Relaxed structures: La2NiCu

Shear strain was applied to La2NiCu between [100] and [001]. The strain is the decrease of the right angle between them, in hundredths of a radian. Indices refer to the conventional cell of the ordered crystal (Amm2). Only the atoms relaxed in the strained cells.

La2NiCu (Amm2), relaxed in WC (SIESTA):
{"group": "Amm2", "cell": {"a": 4.284, "b": 3.851, "c": 10.9}, "sites": [["Cu", "2b", 0.5, 0, 0.5709], ["La", "2a", 0, 0, 0.9965], ["La", "2b", 0.5, 0, 0.2754], ["Ni", "2a", 0, 0, 0.6961]]}

La2NiCu (Amm2), +2.25% shear strain between [100] and [001], relaxed in r2SCAN (VASP):
{"group": "Cm", "cell": {"a": 11.129, "b": 3.86, "c": 4.483, "beta": 91.29}, "sites": [["Cu", "2a", 0.4321, 0, 0.501], ["La", "2a", 0.2292, 0.5, 0.5027], ["La", "2a", 0.4967, 0.5, 0.0013], ["Ni", "2a", 0.3032, 0, 0.9949]]}

La2NiCu (Amm2), +2.25% shear strain between [100] and [001], relaxed in PBEsol (VASP):
{"group": "Cm", "cell": {"a": 10.817, "b": 3.837, "c": 4.404, "beta": 91.29}, "sites": [["Cu", "2a", 0.4308, 0, 0.5007], ["La", "2a", 0.0014, 0, 0.0016], ["La", "2a", 0.2262, 0.5, 0.5025], ["Ni", "2a", 0.3027, 0, 0.9952]]}

La2NiCu (Amm2), +2.25% shear strain between [100] and [001], relaxed in WC (SIESTA):
{"group": "Cm", "cell": {"a": 10.899, "b": 3.851, "c": 4.284, "beta": 91.29}, "sites": [["Cu", "2a", 0.429, 0, 0.5008], ["La", "2a", 0.0037, 0, 0.0021], ["La", "2a", 0.2244, 0.5, 0.5019], ["Ni", "2a", 0.3041, 0, 0.9951]]}

La2NiCu (Amm2), +4.5% shear strain between [100] and [001], relaxed in r2SCAN (VASP):
{"group": "Cm", "cell": {"a": 11.131, "b": 3.86, "c": 4.483, "beta": 92.58}, "sites": [["Cu", "2a", 0.4319, 0, 0.5018], ["La", "2a", 0.2289, 0.5, 0.5056], ["La", "2a", 0.4969, 0.5, 0.0028], ["Ni", "2a", 0.3034, 0, 0.9899]]}

La2NiCu (Amm2), +4.5% shear strain between [100] and [001], relaxed in PBEsol (VASP):
{"group": "Cm", "cell": {"a": 10.819, "b": 3.837, "c": 4.405, "beta": 92.58}, "sites": [["Cu", "2a", 0.4305, 0, 0.5012], ["La", "2a", 0.0017, 0, 0.0032], ["La", "2a", 0.2258, 0.5, 0.5051], ["Ni", "2a", 0.3031, 0, 0.9904]]}

La2NiCu (Amm2), +4.5% shear strain between [100] and [001], relaxed in WC (SIESTA):
{"group": "Cm", "cell": {"a": 10.901, "b": 3.851, "c": 4.285, "beta": 92.58}, "sites": [["Cu", "2a", 0.429, 0, 0.501], ["La", "2a", 0.0036, 0, 0.0041], ["La", "2a", 0.2242, 0.5, 0.5051], ["Ni", "2a", 0.3044, 0, 0.9898]]}

La2NiCu (Amm2), +6.75% shear strain between [100] and [001], relaxed in r2SCAN (VASP):
{"group": "Cm", "cell": {"a": 11.134, "b": 3.86, "c": 4.485, "beta": 93.87}, "sites": [["Cu", "2a", 0.4316, 0, 0.5023], ["La", "2a", 0.2285, 0.5, 0.508], ["La", "2a", 0.4972, 0.5, 0.0043], ["Ni", "2a", 0.3039, 0, 0.9854]]}

La2NiCu (Amm2), +6.75% shear strain between [100] and [001], relaxed in PBEsol (VASP):
{"group": "Cm", "cell": {"a": 10.823, "b": 3.837, "c": 4.407, "beta": 93.87}, "sites": [["Cu", "2a", 0.4301, 0, 0.5017], ["La", "2a", 0.0022, 0, 0.005], ["La", "2a", 0.2252, 0.5, 0.5074], ["Ni", "2a", 0.3037, 0, 0.9859]]}

La2NiCu (Amm2), +6.75% shear strain between [100] and [001], relaxed in WC (SIESTA):
{"group": "Cm", "cell": {"a": 10.904, "b": 3.851, "c": 4.287, "beta": 93.87}, "sites": [["Cu", "2a", 0.4285, 0, 0.5019], ["La", "2a", 0.0042, 0, 0.0066], ["La", "2a", 0.2236, 0.5, 0.5061], ["Ni", "2a", 0.3049, 0, 0.9855]]}
